Relaxed structures: Cu3AsSe4

In Cu3AsSe4, one Cu atom in 15 (site 2 of 2) was replaced by Na, Nb or Ta. All runs used one cell of 40 atoms, in which the atoms and the lattice relaxed.

Na substituting for Cu (site 2 of 2) in Cu3AsSe4 (I-42m), 1 in 15, relaxed in r2SCAN:
{"group": "I-4", "cell": {"a": 12.486, "c": 11.218}, "sites": [["As", "2d", 0, 0.5, 0.75], ["As", "8g", 0.1037, 0.2034, 0.2558], ["Cu", "2b", 0, 0, 0.5], ["Cu", "2c", 0, 0.5, 0.25], ["Cu", "8g", 0.099, 0.6977, 0.0003], ["Cu", "8g", 0.103, 0.699, 0.4992], ["Cu", "8g", 0.1036, 0.202, 0.7402], ["Na", "2a", 0, 0, 0], ["Se", "8g", 0.0479, 0.3498, 0.6173], ["Se", "8g", 0.0491, 0.3518, 0.1219], ["Se", "8g", 0.0512, 0.8499, 0.3824], ["Se", "8g", 0.0549, 0.8338, 0.8575], ["Se", "8g", 0.2435, 0.2452, 0.8807]]}

Na substituting for Cu (site 2 of 2) in Cu3AsSe4 (I-42m), 1 in 15, relaxed in PBEsol:
{"group": "I-4", "cell": {"a": 12.407, "c": 11.143}, "sites": [["As", "2d", 0, 0.5, 0.75], ["As", "8g", 0.1037, 0.2036, 0.2563], ["Cu", "2b", 0, 0, 0.5], ["Cu", "2c", 0, 0.5, 0.25], ["Cu", "8g", 0.0989, 0.6979, 0.0008], ["Cu", "8g", 0.1031, 0.6989, 0.4994], ["Cu", "8g", 0.1036, 0.2021, 0.7402], ["Na", "2a", 0, 0, 0], ["Se", "8g", 0.0484, 0.3542, 0.1206], ["Se", "8g", 0.0486, 0.3475, 0.6157], ["Se", "8g", 0.0533, 0.8316, 0.8577], ["Se", "8g", 0.054, 0.8507, 0.384], ["Se", "8g", 0.2409, 0.2445, 0.8818]]}

Na substituting for Cu (site 2 of 2) in Cu3AsSe4 (I-42m), 1 in 15, relaxed in HSE06:
{"group": "I-4", "cell": {"a": 12.563, "c": 11.197}, "sites": [["As", "2d", 0, 0.5, 0.75], ["As", "8g", 0.1037, 0.2037, 0.2563], ["Cu", "2b", 0, 0, 0.5], ["Cu", "2c", 0, 0.5, 0.25], ["Cu", "8g", 0.0977, 0.6986, 0.9985], ["Cu", "8g", 0.1032, 0.6987, 0.5001], ["Cu", "8g", 0.1048, 0.2011, 0.741], ["Na", "2a", 0, 0, 0], ["Se", "8g", 0.0437, 0.8469, 0.3797], ["Se", "8g", 0.0464, 0.3555, 0.6212], ["Se", "8g", 0.0515, 0.3457, 0.1258], ["Se", "8g", 0.058, 0.8379, 0.8558], ["Se", "8g", 0.2458, 0.7502, 0.1207]]}

Na substituting for Cu (site 2 of 2) in Cu3AsSe4 (I-42m), 1 in 15, relaxed in HISS:
{"group": "I-4", "cell": {"a": 12.522, "c": 11.142}, "sites": [["As", "2d", 0, 0.5, 0.75], ["As", "8g", 0.1037, 0.2036, 0.2563], ["Cu", "2b", 0, 0, 0.5], ["Cu", "2c", 0, 0.5, 0.25], ["Cu", "8g", 0.0973, 0.6988, 0.9985], ["Cu", "8g", 0.1031, 0.6988, 0.5006], ["Cu", "8g", 0.1047, 0.2007, 0.7415], ["Na", "2a", 0, 0, 0], ["Se", "8g", 0.0421, 0.8463, 0.3788], ["Se", "8g", 0.0462, 0.3568, 0.6225], ["Se", "8g", 0.0524, 0.3443, 0.127], ["Se", "8g", 0.0589, 0.839, 0.8558], ["Se", "8g", 0.246, 0.7485, 0.1215]]}

Nb substituting for Cu (site 2 of 2) in Cu3AsSe4 (I-42m), 1 in 15, relaxed in r2SCAN:
{"group": "I-4", "cell": {"a": 12.505, "c": 11.286}, "sites": [["As", "2d", 0, 0.5, 0.75], ["As", "8g", 0.0975, 0.2013, 0.2554], ["Cu", "2b", 0, 0, 0.5], ["Cu", "2c", 0, 0.5, 0.25], ["Cu", "8g", 0.0887, 0.692, 0.0019], ["Cu", "8g", 0.1045, 0.6974, 0.5082], ["Cu", "8g", 0.1175, 0.2013, 0.7401], ["Nb", "2a", 0, 0, 0], ["Se", "8g", 0.0194, 0.8382, 0.8847], ["Se", "8g", 0.0512, 0.3489, 0.6226], ["Se", "8g", 0.0533, 0.8451, 0.3863], ["Se", "8g", 0.0543, 0.3573, 0.1284], ["Se", "8g", 0.2422, 0.7426, 0.1179]]}

Nb substituting for Cu (site 2 of 2) in Cu3AsSe4 (I-42m), 1 in 15, relaxed in PBEsol:
{"group": "I-4", "cell": {"a": 12.405, "c": 11.178}, "sites": [["As", "2d", 0, 0.5, 0.75], ["As", "8g", 0.099, 0.2005, 0.2546], ["Cu", "2b", 0, 0, 0.5], ["Cu", "2c", 0, 0.5, 0.25], ["Cu", "8g", 0.09, 0.6936, 0.002], ["Cu", "8g", 0.1033, 0.6973, 0.5075], ["Cu", "8g", 0.1162, 0.2012, 0.7401], ["Nb", "2a", 0, 0, 0], ["Se", "8g", 0.0229, 0.8384, 0.8822], ["Se", "8g", 0.0522, 0.3471, 0.621], ["Se", "8g", 0.0536, 0.3577, 0.1264], ["Se", "8g", 0.0541, 0.8463, 0.3869], ["Se", "8g", 0.2425, 0.7465, 0.1166]]}

Nb substituting for Cu (site 2 of 2) in Cu3AsSe4 (I-42m), 1 in 15, relaxed in HSE06:
{"group": "I-4", "cell": {"a": 12.551, "c": 11.33}, "sites": [["As", "2d", 0, 0.5, 0.75], ["As", "8g", 0.0976, 0.2038, 0.2563], ["Cu", "2b", 0, 0, 0.5], ["Cu", "2c", 0, 0.5, 0.25], ["Cu", "8g", 0.0884, 0.6945, 0.0015], ["Cu", "8g", 0.1028, 0.6965, 0.508], ["Cu", "8g", 0.1176, 0.1999, 0.7425], ["Nb", "2a", 0, 0, 0], ["Se", "8g", 0.0289, 0.8444, 0.8797], ["Se", "8g", 0.0486, 0.8438, 0.383], ["Se", "8g", 0.0514, 0.3533, 0.6264], ["Se", "8g", 0.0543, 0.3538, 0.1299], ["Se", "8g", 0.2415, 0.2557, 0.3824]]}

Nb substituting for Cu (site 2 of 2) in Cu3AsSe4 (I-42m), 1 in 15, relaxed in HISS:
{"group": "I-4", "cell": {"a": 12.512, "c": 11.255}, "sites": [["As", "2d", 0, 0.5, 0.75], ["As", "8g", 0.0982, 0.2046, 0.2564], ["Cu", "2b", 0, 0, 0.5], ["Cu", "2c", 0, 0.5, 0.25], ["Cu", "8g", 0.0897, 0.6957, 0.0019], ["Cu", "8g", 0.1016, 0.6967, 0.5066], ["Cu", "8g", 0.116, 0.1993, 0.7435], ["Nb", "2a", 0, 0, 0], ["Se", "8g", 0.035, 0.8465, 0.8769], ["Se", "8g", 0.0468, 0.8442, 0.3813], ["Se", "8g", 0.0512, 0.3548, 0.6274], ["Se", "8g", 0.054, 0.3521, 0.1298], ["Se", "8g", 0.2424, 0.2543, 0.3818]]}

Ta substituting for Cu (site 2 of 2) in Cu3AsSe4 (I-42m), 1 in 15, relaxed in r2SCAN:
{"group": "I-4", "cell": {"a": 12.507, "c": 11.305}, "sites": [["As", "2d", 0, 0.5, 0.75], ["As", "8g", 0.0974, 0.2019, 0.2557], ["Cu", "2b", 0, 0, 0.5], ["Cu", "2c", 0, 0.5, 0.25], ["Cu", "8g", 0.0883, 0.692, 0.0021], ["Cu", "8g", 0.1044, 0.6973, 0.5085], ["Cu", "8g", 0.1189, 0.2014, 0.7394], ["Se", "8g", 0.0176, 0.839, 0.8853], ["Se", "8g", 0.0515, 0.3491, 0.6226], ["Se", "8g", 0.0529, 0.8447, 0.3864], ["Se", "8g", 0.0545, 0.3577, 0.1286], ["Se", "8g", 0.2419, 0.7423, 0.1176], ["Ta", "2a", 0, 0, 0]]}

Ta substituting for Cu (site 2 of 2) in Cu3AsSe4 (I-42m), 1 in 15, relaxed in PBEsol:
{"group": "I-4", "cell": {"a": 12.401, "c": 11.202}, "sites": [["As", "2d", 0, 0.5, 0.75], ["As", "8g", 0.0986, 0.2007, 0.255], ["Cu", "2b", 0, 0, 0.5], ["Cu", "2c", 0, 0.5, 0.25], ["Cu", "8g", 0.0894, 0.6935, 0.0023], ["Cu", "8g", 0.1035, 0.697, 0.5081], ["Cu", "8g", 0.1177, 0.2014, 0.7392], ["Se", "8g", 0.0206, 0.8387, 0.8828], ["Se", "8g", 0.0525, 0.3475, 0.621], ["Se", "8g", 0.0539, 0.358, 0.1268], ["Se", "8g", 0.054, 0.8458, 0.3874], ["Se", "8g", 0.2422, 0.7459, 0.1166], ["Ta", "2a", 0, 0, 0]]}

Ta substituting for Cu (site 2 of 2) in Cu3AsSe4 (I-42m), 1 in 15, relaxed in HSE06:
{"group": "I-4", "cell": {"a": 12.55, "c": 11.368}, "sites": [["As", "2d", 0, 0.5, 0.75], ["As", "8g", 0.0969, 0.2039, 0.2568], ["Cu", "2b", 0, 0, 0.5], ["Cu", "2c", 0, 0.5, 0.25], ["Cu", "8g", 0.0872, 0.6934, 0.0017], ["Cu", "8g", 0.104, 0.6961, 0.509], ["Cu", "8g", 0.1197, 0.2004, 0.7413], ["Se", "8g", 0.0246, 0.8436, 0.8815], ["Se", "8g", 0.0491, 0.8428, 0.3839], ["Se", "8g", 0.0512, 0.3535, 0.6263], ["Se", "8g", 0.0547, 0.3545, 0.1309], ["Se", "8g", 0.2401, 0.2568, 0.3823], ["Ta", "2a", 0, 0, 0]]}

Ta substituting for Cu (site 2 of 2) in Cu3AsSe4 (I-42m), 1 in 15, relaxed in HISS:
{"group": "I-4", "cell": {"a": 12.512, "c": 11.293}, "sites": [["As", "2d", 0, 0.5, 0.75], ["As", "8g", 0.0975, 0.205, 0.257], ["Cu", "2b", 0, 0, 0.5], ["Cu", "2c", 0, 0.5, 0.25], ["Cu", "8g", 0.0881, 0.6943, 0.0021], ["Cu", "8g", 0.103, 0.6964, 0.5081], ["Cu", "8g", 0.1187, 0.1999, 0.7419], ["Se", "8g", 0.029, 0.8453, 0.8796], ["Se", "8g", 0.0472, 0.8431, 0.3824], ["Se", "8g", 0.051, 0.3551, 0.6274], ["Se", "8g", 0.0547, 0.3529, 0.1311], ["Se", "8g", 0.2406, 0.2556, 0.3818], ["Ta", "2a", 0, 0, 0]]}
